Crystal record: CuAuZnGeSe4 (I-4)

This crystal was derived from Cu2ZnGeS4 (I-4) by replacing 50% of the Cu by Au in an ordered pattern, then replacing S by Se.

The geometry is from r2SCAN (our DFT code, 500 eV cutoff) under symmetry constraints. Values from the hybrid HSE06 (our DFT code), PBEsol (our DFT code) and the machine-learned potential PET-MAD-S 1.6 follow a separate relaxation.

Computing times, on virtual CPUs of a shared AMD EPYC server
Method | k-points | One run
r2SCAN (our DFT code) | 10×10×10 | 3.1 min on 2 CPUs
PBEsol (our DFT code) | 10×10×10 | 4 min on 1 CPU
MS1 (VASP) | 10×10×10 | not given
r2SCAN0 (VASP) | 3×3×3 | not given
HSE06 (our DFT code) | 10×10×10 | 2.3 min on 16 CPUs
PET-MAD-S 1.6 | n/a | under 1 s on 1 CPU
One run is the wall time to compute the 8-atom cell from scratch, at fixed geometry with those k-points, plus any analysis of its bands, orbitals and charges, which differs between methods. Semilocal runs correct the energies, forces and stresses of r2SCAN0 (VASP) for a coarse k-mesh, and a single run's time leaves them out.

The crystal is tetragonal, I-4 (No. 82), with a = 5.693 Å, c = 11.417 Å. Its sites are Se 8g (0.259, 0.260, 0.1320); Au 2a (0, 0, 0); Cu 2d (1/2, 0, 1/4); Zn 2b (0, 0, 1/2); Ge 2c (0, 1/2, 1/4). Zn has 4 Se at 2.45 Å; Cu has 4 Se at 2.43 Å; Ge has 4 Se at 2.42 Å.

Property | r2SCAN | HSE06 | PBEsol | PET-MAD-S 1.6
Band gap (eV) | 0.00 | 0.71 | 0.00 | n/a
Formation energy (eV/atom) | −0.332 | −0.383 | −0.249 | −0.325
Volume per atom (Å³) | 23.13 | 23.40 | 22.71 | 23.12
Harmonic-mean electron mass (m_e) | n/a | 0.075 | n/a | n/a
Harmonic-mean hole mass (m_e) | n/a | 0.19 | n/a | n/a
Highest TO phonon at Γ (cm⁻¹) | 244 | n/a | 240 | 233

It has no band gap in r2SCAN. r2SCAN0 typically makes a semiconductor's gap 0.7 eV too wide. The hybrid r2SCAN0 in the program VASP disagrees on the band gap, giving 1.67 eV.

At 0 K, r2SCAN finds no imaginary vibration at the zone centre, though PET-MAD-S 1.6 finds a vibration that is very soft or unstable.